Crystal record: IrPtSn4 (P4/mmm)

The starting structure is a calculated one from the Open Quantum Materials Database.

Method
We optimised the atoms and lattice with plane-wave r2SCAN in our DFT code, keeping the symmetry. For comparison we relaxed it with PBEsol (our DFT code).

Computing times, on virtual CPUs of a shared AMD EPYC server
Method | k-points | One run
r2SCAN (our DFT code) | 8×8×6 | 46 s on 1 CPU
PBEsol (our DFT code) | 8×8×6 | 30 s on 1 CPU
SCAN (VASP) | 8×8×6 | not given
MS-B86bl (VASP) | 8×8×6 | not given
HSE06 (our DFT code) | 7×7×5 | 55 s on 4 CPUs
HSEsol+SOC (our DFT code) | 7×7×5 | 2 min on 16 CPUs
One run is the wall time to compute the 6-atom cell from scratch, at fixed geometry with those k-points, plus any analysis of its bands, orbitals and charges, which differs between methods.

The plasma energy is the unscreened one, from the bands' slopes on the Fermi surface, which was sampled on a fine grid of its own, and not on the k-mesh. It is not the plasmon's energy, which is shifted by transitions between bands. Among metals that have been measured, Drude fits to optical data mostly come within 10% of such values for simple and noble metals. They are up to about 40% lower for transition metals and their compounds, and lower still for strongly correlated ones. The mean over directions is a root mean square. Spin-orbit coupling can matter with Ir and Pt: in tests on metals with 5d elements, it lowered the plasma energy by 5% typically and 17% at most. The resistivity is only the part that phonons cause in a perfect, ordered crystal, by the Boltzmann equation with harmonic phonons and no thermal expansion. In tests, half of 74 compounds measured 1.1 to 2 times r2SCAN's value, or 1.2 to 2.1 times PBEsol's, in part from their defects. A quarter measured more, carbides often several times as much, and a few about a third less than was computed. Spin-orbit coupling is left out, and can matter with Ir or Pt: in tests with Ta, W, Re, Ir and Pt, leaving it out put the resistivity 4 to 36% low. The mean over directions is the inverse of the mean conductivity, and is near a polycrystal's value.

Structure
Tetragonal, P4/mmm (No. 123), with a = 4.536 Å, c = 6.401 Å
Sn 4i (0, 1/2, 0.246)
Ir 1a (0, 0, 0)
Pt 1d (1/2, 1/2, 1/2)

Stability
At 0 K, r2SCAN finds no imaginary vibration in a supercell of 108 atoms.

Properties
Method | Formation energy (eV/atom) | Volume per atom (Å³) | Resistivity from phonons at 300 K (mean over directions), in μΩ cm | Drude plasma energy (mean over directions), in eV
r2SCAN | −0.393 | 21.95 | 10.1 | 5.11
PBEsol | −0.418 | 21.73 | 10.2 | 5.09

It has no band gap in r2SCAN. It has none in HSE06 or HSEsol+SOC either. Local-orbital PBEsol in the program CP2K disagrees on the formation energy, giving −0.272 eV/atom.